Crystal record: MnHg3Se4 (P-42m)

The starting structure is a calculated one, made by putting other elements into a structure from the Materials Project or the Crystallography Open Database and relaxing it with the learned potential PET-OMat.

How was it computed?
We optimised the atoms and lattice with plane-wave r2SCAN in our DFT code, keeping the symmetry. We then ran the hybrid HSE06 (VASP) on the result. For comparison we relaxed it with PBEsol (our DFT code).

Computing times, on virtual CPUs of a shared AMD EPYC server
Method | k-points | One run
r2SCAN (our DFT code) | 5×5×2 | 1.9 min on 2 CPUs
PBEsol (our DFT code) | 5×5×2 | 99 s on 2 CPUs
r2SCAN+rVV10 (our DFT code) | 5×5×2 | 82 s on 4 CPUs
HSE06 (VASP) | 3×3×1 | not given
HISS (our DFT code) | 4×4×2 | 3.1 min on 8 CPUs
PBEsol+DMFT (w2dynamics) | 6×6×6 | not given
One run is the wall time to compute the 16-atom cell from scratch, at fixed geometry with those k-points, plus any analysis of its bands, orbitals and charges, which differs between methods. Semilocal runs correct the energies, forces and stresses of HISS (our DFT code) for a coarse k-mesh, and a single run's time leaves them out. DMFT's k-points and times are for primitive cells, which can have fewer atoms, and one run covers its bands and all the iterations of its loop.

To within 0.02 Å, the relaxed crystal has the higher symmetry P-43m. In a test of crystals so near a higher symmetry, about one in twenty had stopped over 1 meV per atom short of its minimum. Spin-orbit coupling is left out of the properties listed below, though the crystal holds Hg. The formation energy's elemental references include antiferromagnetic fcc Mn. Bulk MnHg3Se4 was computed with one antiparallel order, which can lower its symmetry. At its relaxed geometry under PBEsol, the parallel order ends about 50 meV per magnetic atom higher, and no other order was tried.

Where are the atoms?
data_MnHg3Se4
_symmetry_space_group_name_H-M 'P-42m'
_symmetry_Int_Tables_number 111
_cell_length_a 6.099
_cell_length_b 6.099
_cell_length_c 6.096
_cell_angle_alpha 90
_cell_angle_beta 90
_cell_angle_gamma 90
loop_
_atom_site_label
_atom_site_fract_x
_atom_site_fract_y
_atom_site_fract_z
Mn1 0 0 0
Se1 0.2401 0.7599 0.2401
Hg1 0 0.5 0.5
Hg2 0.5 0.5 0

What does the calculation predict?
Band gap (eV): r2SCAN gives 0.08, HSE06 gives 0.65, PBEsol gives 0.00
Formation energy (eV/atom): r2SCAN gives −0.423, PBEsol gives −0.220
Volume per atom (Å³): r2SCAN gives 28.34, PBEsol gives 27.37
Bulk modulus (GPa): PBEsol gives 52

The r2SCAN gap is so narrow that the bands may be crossed or inverted. The hybrid HISS in our DFT code disagrees on the band gap, giving 0.97 eV. Dynamical mean-field theory (PBEsol+DMFT in w2dynamics; U = 6 eV and J = 0.76 eV on Mn d; a static U of 3 eV on Se p) describes the paramagnet at 600 K. Such results depend on U and J, and a gap is typically 0.6 eV off. The paramagnet is an insulator, whose gap is set by a wide band with few states. It has a gap of about 0.3 eV and unscreened d moments of up to 4.8 μB.

What is known of its stability?
At 0 K, r2SCAN finds no imaginary vibration at the zone centre.